Relaxed structures: FeO2I

In FeO2I, every O atom was replaced by S or Se. Each began in the structure of FeO2I, and the atoms and the lattice relaxed within its symmetry.

FeO2I (C2/m), spin-polarized, relaxed in PBEsol (VASP):
{"group": "C2/m", "cell": {"a": 5.879, "b": 3.151, "c": 6.596, "beta": 114.65}, "sites": [["Fe", "2a", 0, 0, 0], ["I", "2c", 0, 0, 0.5], ["O", "4i", 0.2275, 0.5, 0.1561]]}
